Relaxed structures: Ag2InGaSe2Te2

In Ag2InGaSe2Te2, one Se atom in 8 was replaced by Br, Sb or Bi. All runs used one cell of 32 atoms, in which the atoms and the lattice relaxed.

Ag2InGaSe2Te2 (C2), relaxed in r2SCAN:
{"group": "C2", "cell": {"a": 8.865, "b": 11.919, "c": 6.198, "beta": 134.22}, "sites": [["Ag", "2a", 0, 0.0107, 0], ["Ag", "2b", 0, 0.2337, 0.5], ["Ga", "2b", 0, 0.7377, 0.5], ["In", "2a", 0, 0.4999, 0], ["Se", "4c", 0.2244, 0.6252, 0.4878], ["Te", "4c", 0.2357, 0.864, 0.9828]]}

Br substituting for Se in Ag2InGaSe2Te2 (C2), 1 in 8, relaxed in r2SCAN:
32
Lattice="-8.9279 0.0404 -0.02 -4.3481 -5.9433 8.8725 -4.4036 6.0893 8.9452" pbc="T T T"
Ag -8.934 -0.04 0.13
Br -6.46 -1.64 4.069
Ag -4.149 0.141 4.455
Se -11.119 -1.505 4.567
In -8.894 0.032 4.558
Te -8.949 -4.268 6.55
Ga -11.136 -2.772 6.637
Te -4.274 -4.421 6.725
Te -4.578 1.739 6.651
Ga -6.719 3.284 6.728
Ag -11.219 3.356 6.661
Te -8.891 1.851 6.771
Ag -6.58 -3.019 7.111
Se -11.161 -1.431 8.684
In -8.791 -5.894 8.839
Ag -8.913 -0.037 8.789
Se -6.681 4.638 8.775
In -4.373 0.064 8.883
Se -11.044 4.661 9.048
Se -6.595 -1.337 9.106
Ga -10.915 3.114 10.897
Te -8.785 1.643 11.01
Te -13.408 -4.219 11.119
Te -8.777 -4.223 11.101
Ag -11.106 -2.693 11.131
Ga -6.599 -2.728 11.131
Te -13.137 1.758 11.132
Ag -6.521 3.289 11.126
Se -6.63 -1.358 13.168
Ag -13.26 0.036 13.336
In -8.822 0.104 13.35
Se -11 -1.365 13.517

Br substituting for Se in Ag2InGaSe2Te2 (C2), 1 in 8, relaxed in PBEsol:
32
Lattice="-8.7918 0.0514 -0.0097 -4.2845 -5.9466 8.7619 -4.354 6.0741 8.8139" pbc="T T T"
Br -6.492 -1.528 4.087
Ag -4.115 0.075 4.399
Se -10.94 -1.502 4.479
In -8.831 0.116 4.489
Te -8.783 -4.286 6.446
Te -4.467 1.701 6.536
Ga -10.937 -2.767 6.579
Ga -6.601 3.244 6.61
Ag -11.031 3.337 6.555
Te -4.243 -4.381 6.657
Te -8.779 1.805 6.734
Ag -6.5 -2.962 6.969
Se -10.953 -1.424 8.635
Se -6.552 4.61 8.657
Ag -8.773 -0.014 8.765
In -4.314 0.048 8.776
Se -10.919 4.643 8.869
Ag -13.127 6.039 8.893
Se -6.539 -1.355 8.968
Ga -10.809 3.141 10.771
Te -13.178 -4.237 10.932
Te -8.658 1.691 10.895
Ag -6.432 3.295 10.94
Te -8.673 -4.267 10.996
Ga -6.514 -2.755 10.994
Ag -10.921 -2.707 10.972
Te -13.003 1.751 11.025
Se -6.5 -1.376 13.032
Ag -13.044 0.02 13.154
In -8.692 0.089 13.185
Se -10.863 -1.398 13.288
In -12.999 0.169 17.54

Br substituting for Se in Ag2InGaSe2Te2 (C2), 1 in 8, relaxed in HSE06:
32
Lattice="-8.9419 0.035 -0.0312 -4.3476 -5.9759 8.9308 -4.3957 6.0942 8.9885" pbc="T T T"
Ag -8.93 -0.025 0.076
Br -6.566 -1.594 4.037
Ag -4.126 0.128 4.488
Se -11.091 -1.532 4.597
In -8.943 0.08 4.551
Te -8.967 -4.316 6.625
Te -4.276 -4.429 6.741
Ga -11.138 -2.792 6.68
Te -4.566 1.719 6.701
Ag -11.199 3.318 6.654
Te -8.86 1.821 6.801
Ga -6.698 3.284 6.758
Ag -6.597 -3.059 7.193
Se -11.178 -1.453 8.729
Se -6.677 4.637 8.81
In -8.801 -5.95 8.905
Ag -8.928 -0.024 8.869
In -4.373 0.044 8.932
Se -11.036 4.638 9.069
Se -6.595 -1.349 9.171
Ga -10.946 3.117 10.945
Te -8.816 1.641 11.101
Te -13.422 -4.252 11.16
Te -8.75 -4.281 11.167
Ag -11.088 -2.759 11.197
Ga -6.595 -2.74 11.196
Te -13.15 1.724 11.168
Ag -6.529 3.261 11.17
Se -6.63 -1.378 13.24
Ag -13.251 0.039 13.411
In -8.821 0.077 13.427
Se -10.987 -1.4 13.602

Sb substituting for Se in Ag2InGaSe2Te2 (C2), 1 in 8, spin-polarized, relaxed in r2SCAN:
32
Lattice="-8.9088 0.0615 -0.0781 -4.2656 -5.9065 8.8205 -4.3509 6.0677 8.8906" pbc="T T T"
Sb -6.476 -1.458 4.354
In -8.792 0.087 4.392
Se -10.994 -1.403 4.482
Ag -4.209 0.075 4.471
Te -8.837 -4.223 6.486
Ga -11.014 -2.714 6.532
Te -8.833 1.785 6.633
Te -4.487 1.77 6.639
Ga -6.669 3.246 6.638
Ag -11.094 3.387 6.582
Te -4.166 -4.399 6.664
Ag -6.452 -2.83 6.733
Se -11.062 -1.385 8.579
Ag -8.753 -0.042 8.718
Se -6.659 4.589 8.688
In -4.32 0.057 8.847
Ag -13.273 5.975 8.91
Se -6.495 -1.427 9.007
Se -10.978 4.627 8.969
Te -13.3 -4.187 10.94
Te -8.791 1.682 10.905
Te -8.691 -4.234 11.045
Ag -10.989 -2.651 11.004
Te -13.091 1.761 11.017
Ga -10.914 3.253 11.004
Ga -6.516 -2.734 11.072
Ag -6.496 3.242 11.087
Se -6.533 -1.354 13.081
Ag -13.142 0.061 13.22
In -8.705 0.14 13.214
Se -10.878 -1.342 13.397
In -13.074 0.195 17.653

Sb substituting for Se in Ag2InGaSe2Te2 (C2), 1 in 8, spin-polarized, relaxed in PBEsol (doubtful):
32
Lattice="-8.7523 0.063 -0.0639 -4.2026 -5.9283 8.6814 -4.2883 6.0926 8.7512" pbc="T T T"
Sb -6.338 -1.465 4.326
In -8.622 0.093 4.309
Se -10.834 -1.398 4.38
Ag -4.146 0.083 4.408
Te -8.652 -4.236 6.37
Ga -10.819 -2.72 6.433
Te -8.696 1.776 6.548
Te -4.37 1.785 6.51
Ga -6.551 3.257 6.527
Ag -10.876 3.403 6.491
Te -4.111 -4.425 6.601
Ag -6.325 -2.847 6.636
Se -10.856 -1.388 8.488
Ag -8.629 -0.028 8.592
Se -6.529 4.593 8.593
In -4.267 0.06 8.705
Se -6.443 -1.43 8.826
Se -10.832 4.639 8.81
Ag -13.061 5.99 8.793
Te -13.074 -4.193 10.744
Te -8.631 1.697 10.715
Ag -10.817 -2.664 10.828
Te -8.594 -4.258 10.899
Ga -6.437 -2.736 10.903
Te -12.904 1.762 10.881
Ga -10.743 3.27 10.86
Ag -6.397 3.257 10.922
Se -6.415 -1.35 12.917
Ag -12.94 0.077 13.037
In -8.581 0.156 13.014
Se -10.744 -1.345 13.145
In -12.875 0.192 17.38

Bi substituting for Se in Ag2InGaSe2Te2 (C2), 1 in 8, spin-polarized, relaxed in r2SCAN:
32
Lattice="-8.9204 0.0621 -0.0507 -4.2983 -5.9113 8.8563 -4.3843 6.0774 8.929" pbc="T T T"
In -8.779 0.082 4.431
Bi -6.381 -1.474 4.483
Se -10.992 -1.421 4.512
Ag -4.041 0.207 4.465
Te -8.89 -4.25 6.516
Ga -11.051 -2.713 6.576
Ag -11.178 3.397 6.644
Te -4.181 -4.418 6.67
Te -8.9 1.814 6.656
Te -4.55 1.772 6.675
Ga -6.73 3.263 6.676
Ag -6.499 -2.96 6.962
Se -11.11 -1.395 8.631
Ag -8.819 -0.022 8.723
Se -6.702 4.6 8.731
In -4.346 0.06 8.883
Se -11.033 4.636 9.025
Ag -13.326 5.995 8.968
Se -6.545 -1.387 9.077
Te -8.839 1.668 10.938
Te -13.378 -4.197 11.008
Te -8.754 -4.206 11.063
Ag -11.081 -2.653 11.081
Ga -6.569 -2.723 11.121
Te -13.131 1.773 11.072
Ag -6.545 3.225 11.12
Ga -10.949 3.27 11.068
Se -6.589 -1.359 13.141
Ag -13.208 0.064 13.261
In -8.762 0.134 13.251
Se -10.943 -1.337 13.464
In -13.16 0.191 17.731

Bi substituting for Se in Ag2InGaSe2Te2 (C2), 1 in 8, spin-polarized, relaxed in PBEsol:
32
Lattice="-8.7821 0.0625 -0.0156 -4.2657 -5.9255 8.7399 -4.3509 6.0858 8.8075" pbc="T T T"
Se -10.86 -1.427 4.442
In -8.65 0.077 4.39
Ag -3.998 0.19 4.407
Bi -6.267 -1.484 4.476
Te -8.752 -4.262 6.423
Ga -10.896 -2.713 6.523
Te -4.161 -4.418 6.615
Te -8.81 1.801 6.603
Te -4.486 1.757 6.565
Ga -6.652 3.263 6.592
Ag -11.032 3.382 6.582
Ag -6.428 -2.954 6.884
Se -10.932 -1.396 8.587
Ag -8.709 -0.02 8.625
Se -6.603 4.597 8.658
In -4.312 0.052 8.775
Se -6.51 -1.399 8.946
Se -10.941 4.642 8.886
Ag -13.164 6.014 8.876
Te -8.724 1.675 10.778
Te -13.19 -4.207 10.87
Ag -10.947 -2.662 10.949
Ga -10.817 3.284 10.939
Te -8.69 -4.224 10.95
Ga -6.513 -2.735 10.998
Te -12.991 1.785 10.978
Ag -6.489 3.231 10.971
Se -6.508 -1.357 13.018
Ag -13.055 0.07 13.104
In -8.683 0.139 13.082
Se -10.858 -1.344 13.259
In -13.027 0.181 17.506

Bi substituting for Se in Ag2InGaSe2Te2 (C2), 1 in 8, spin-polarized, relaxed in HSE06:
32
Lattice="-8.9432 0.0612 -0.0568 -4.3041 -5.9247 8.8788 -4.3887 6.0947 8.9547" pbc="T T T"
In -8.825 0.086 4.437
Bi -6.437 -1.474 4.461
Se -11.017 -1.426 4.528
Ag -4.061 0.202 4.491
Te -8.911 -4.256 6.552
Ga -11.075 -2.719 6.592
Te -4.193 -4.413 6.661
Te -8.896 1.811 6.663
Te -4.558 1.769 6.704
Ga -6.731 3.274 6.691
Ag -11.189 3.38 6.654
Ag -6.515 -2.953 6.986
Se -11.145 -1.399 8.646
Se -6.711 4.62 8.741
Ag -8.849 0.005 8.765
In -4.354 0.054 8.903
Se -11.041 4.653 9.042
Ag -13.34 6.05 8.967
Se -6.552 -1.383 9.109
Te -13.407 -4.207 11.043
Te -8.865 1.679 10.99
Te -8.745 -4.239 11.086
Ag -11.08 -2.695 11.111
Te -13.154 1.767 11.08
Ag -6.552 3.222 11.141
Ga -10.982 3.275 11.078
Ga -6.575 -2.726 11.151
Se -6.604 -1.356 13.171
Ag -13.229 0.094 13.304
In -8.775 0.128 13.289
Se -10.951 -1.338 13.502
In -13.176 0.186 17.776
